Relaxed structures: HgCd2Te3

In HgCd2Te3, every Hg atom was replaced by Be, Mg or Pb. Each began in the structure of HgCd2Te3, and the atoms and the lattice relaxed within its symmetry.

BeCd2Te3 (P3m1), relaxed in PBEsol (VASP):
{"group": "P3m1", "cell": {"a": 4.372, "c": 10.896}, "sites": [["Be", "1b", "1/3", "2/3", 0.1661], ["Cd", "1a", 0, 0, 0.4832], ["Cd", "1c", "2/3", "1/3", 0.8417], ["Te", "1a", 0, 0, 0.227], ["Te", "1b", "1/3", "2/3", 0.9447], ["Te", "1c", "2/3", "1/3", 0.5873]]}

PbCd2Te3 (P3m1), held on the lattice of HgCd2Te3, relaxed in PBEsol (VASP):
{"group": "P3m1", "cell": {"a": 4.6, "c": 11.25}, "sites": [["Cd", "1a", 0, 0, 0.5232], ["Cd", "1c", "2/3", "1/3", 0.8232], ["Pb", "1b", "1/3", "2/3", 0.1595], ["Te", "1a", 0, 0, 0.2792], ["Te", "1b", "1/3", "2/3", 0.8854], ["Te", "1c", "2/3", "1/3", 0.5796]]}
